Relaxed structures: Al3AgSn

Hydrostatic pressure was applied to Al3AgSn. The atoms and the lattice relaxed at each pressure.

Al3AgSn (Cm), unstable to distortion according to a learned potential, relaxed in rSCAN (VASP):
{"group": "Cm", "cell": {"a": 5.298, "b": 3.027, "c": 11.715, "beta": 94.25}, "sites": [["Ag", "2a", 0.2393, 0.5, 0.3724], ["Al", "2a", 0.0077, 0, 0.0089], ["Al", "2a", 0.1408, 0.5, 0.8243], ["Al", "2a", 0.3738, 0, 0.1934], ["Sn", "2a", 0.2383, 0, 0.601]]}

Al3AgSn (Cm), at 2.5 GPa, relaxed in PBEsol (VASP):
{"group": "Cm", "cell": {"a": 5.164, "b": 3.027, "c": 11.58, "beta": 96.25}, "sites": [["Ag", "2a", 0.2255, 0, 0.6233], ["Al", "2a", 0.1064, 0.5, 0.8036], ["Al", "2a", 0.3756, 0, 0.1793], ["Al", "2a", 0.4893, 0.5, 0.991], ["Sn", "2a", 0.3033, 0.5, 0.4028]]}

Al3AgSn (Cm), at 5 GPa, relaxed in PBEsol (VASP):
{"group": "Cm", "cell": {"a": 5.113, "b": 2.994, "c": 11.513, "beta": 96.83}, "sites": [["Ag", "2a", 0.2198, 0, 0.6224], ["Al", "2a", 0.1049, 0.5, 0.8039], ["Al", "2a", 0.3814, 0, 0.1799], ["Al", "2a", 0.4915, 0.5, 0.9916], ["Sn", "2a", 0.3024, 0.5, 0.4021]]}

Al3AgSn (Cm), at 10 GPa, relaxed in PBEsol (VASP):
{"group": "Cm", "cell": {"a": 5.04, "b": 2.937, "c": 11.379, "beta": 97.48}, "sites": [["Ag", "2a", 0.2135, 0, 0.6211], ["Al", "2a", 0.1033, 0.5, 0.8044], ["Al", "2a", 0.3876, 0, 0.1808], ["Al", "2a", 0.4943, 0.5, 0.9925], ["Sn", "2a", 0.3013, 0.5, 0.4012]]}

Al3AgSn (Cm), at 10 GPa, relaxed in rSCAN (VASP):
{"group": "Cm", "cell": {"a": 5.06, "b": 2.94, "c": 11.419, "beta": 97.68}, "sites": [["Ag", "2a", 0.2131, 0, 0.6223], ["Al", "2a", 0.1043, 0.5, 0.8066], ["Al", "2a", 0.3885, 0, 0.179], ["Al", "2a", 0.4956, 0.5, 0.9927], ["Sn", "2a", 0.2985, 0.5, 0.3994]]}
